Relaxed structures: GeSi3O8

Biaxial strain was applied to GeSi3O8 in the (100) plane. Positive strain is tensile. Indices refer to the conventional cell of the ordered crystal (C2/m). On the tetragonal axes of the simpler crystal in which Si and Ge aren't told apart, (100) is of the type {100}. The atoms and the rest of the lattice relaxed, so that the only stress is the imposed one.

GeSi3O8 (C2/m), -3% biaxial strain in the (100) plane, relaxed in PBE (VASP):
{"group": "C2/m", "cell": {"a": 8.828, "b": 5.335, "c": 4.17, "beta": 90.41}, "sites": [["Ge", "2d", 0, 0.5, 0.5], ["O", "4i", 0.1611, 0.5, 0.1923], ["O", "4i", 0.1621, 0, 0.2108], ["O", "8j", 0.0929, 0.2379, 0.7109], ["Si", "2c", 0, 0, 0.5], ["Si", "4e", 0.25, 0.25, 0]]}

GeSi3O8 (C2/m), -1.5% biaxial strain in the (100) plane, relaxed in PBE (VASP):
{"group": "C2/m", "cell": {"a": 8.699, "b": 5.417, "c": 4.235, "beta": 90.45}, "sites": [["Ge", "2d", 0, 0.5, 0.5], ["O", "4i", 0.1576, 0.5, 0.1843], ["O", "4i", 0.1589, 0, 0.204], ["O", "8j", 0.0961, 0.2378, 0.7036], ["Si", "2c", 0, 0, 0.5], ["Si", "4e", 0.25, 0.25, 0]]}

GeSi3O8 (C2/m), +1.5% biaxial strain in the (100) plane, relaxed in PBE (VASP):
{"group": "C2/m", "cell": {"a": 8.461, "b": 5.582, "c": 4.364, "beta": 90.54}, "sites": [["Ge", "2d", 0, 0.5, 0.5], ["O", "4i", 0.1519, 0.5, 0.1723], ["O", "4i", 0.1539, 0, 0.1941], ["O", "8j", 0.1012, 0.2377, 0.693], ["Si", "2c", 0, 0, 0.5], ["Si", "4e", 0.25, 0.25, 0]]}

GeSi3O8 (C2/m), +3% biaxial strain in the (100) plane, relaxed in PBE (VASP):
{"group": "C2/m", "cell": {"a": 8.357, "b": 5.665, "c": 4.428, "beta": 90.58}, "sites": [["Ge", "2d", 0, 0.5, 0.5], ["O", "4i", 0.1502, 0.5, 0.1689], ["O", "4i", 0.1525, 0, 0.1916], ["O", "8j", 0.1026, 0.2376, 0.6902], ["Si", "2c", 0, 0, 0.5], ["Si", "4e", 0.25, 0.25, 0]]}

GeSi3O8 (C2/m), +3% biaxial strain in the (100) plane, other dimensions held, relaxed in PBE (VASP):
{"group": "C2/m", "cell": {"a": 8.575, "b": 5.665, "c": 4.428, "beta": 90.52}, "sites": [["Ge", "2d", 0, 0.5, 0.5], ["O", "4i", 0.1531, 0.5, 0.1717], ["O", "4i", 0.1549, 0, 0.1931], ["O", "8j", 0.1001, 0.2376, 0.6922], ["Si", "2c", 0, 0, 0.5], ["Si", "4e", 0.25, 0.25, 0]]}
